Crystal record: MgZn3Se4 (Pmm2)

MgZn3Se4 was modelled from MgZn3Te4 (Pmm2; itself made from ZnTe by substitution) by replacing Te by Se.

We optimised the atoms and lattice with plane-wave PBE in VASP, keeping the symmetry. We then ran the hybrid HSE06@PBE (GPAW) on the result. For comparison we relaxed it with the machine-learned potential MACE-MPA-0 and LAK (VASP).

Computing times, on virtual CPUs of a shared server
Method | k-points | One run
PBE (VASP) | 6×3×4 | not given
LAK (VASP) | 6×3×4 | not given
HSE06@PBE (GPAW) | 3×2×2 | 2.9 min on 2 CPUs
MACE-MPA-0 | n/a | under 1 s on 1 CPU
One run is the wall time to compute the 8-atom cell from scratch, at fixed geometry with those k-points, plus any analysis of its bands, orbitals and charges, which differs between methods.

The crystal is orthorhombic, Pmm2 (No. 25), with a = 4.099 Å, b = 8.214 Å, c = 5.807 Å. Its sites are Mg 1c (1/2, 0, 0.002); Zn 2g (0, 0.256, 0.500), 1d (1/2, 1/2, 0.998); Se 1b (0, 1/2, 0.245), 1a (0, 0, 0.268), 2h (1/2, 0.257, 0.744). Mg has 4 Se at 2.57 to 2.59 Å; Zn has 4 Se at 2.48 to 2.50 Å.

Property | Method and value
Band gap (eV) | PBE gives 1.43, HSE06@PBE gives 2.39, LAK gives 2.44
Formation energy (eV/atom) | PBE gives −0.836, MACE-MPA-0 gives −0.850, LAK gives −1.033
Volume per atom (Å³) | PBE gives 24.44, MACE-MPA-0 gives 24.57, LAK gives 24.48
Mean static permittivity | PBE gives 9.8
Bulk modulus (GPa) | PBE gives 54, MACE-MPA-0 gives 53
Harmonic-mean electron mass (m_e) | PBE gives 0.116, LAK gives 0.167
Harmonic-mean hole mass (m_e) | PBE gives 0.28, LAK gives 0.38
Long-wavelength refractive index | PBE gives 2.56
Shear modulus (GPa) | PBE gives 24, MACE-MPA-0 gives 23
Debye temperature from elasticity (K) | PBE gives 261, MACE-MPA-0 gives 257

In PBE the gap is direct; the valence edge is mainly Se p; the conduction edge is mainly Zn s and Se s.

At 0 K, PBE finds no imaginary vibration at the zone centre.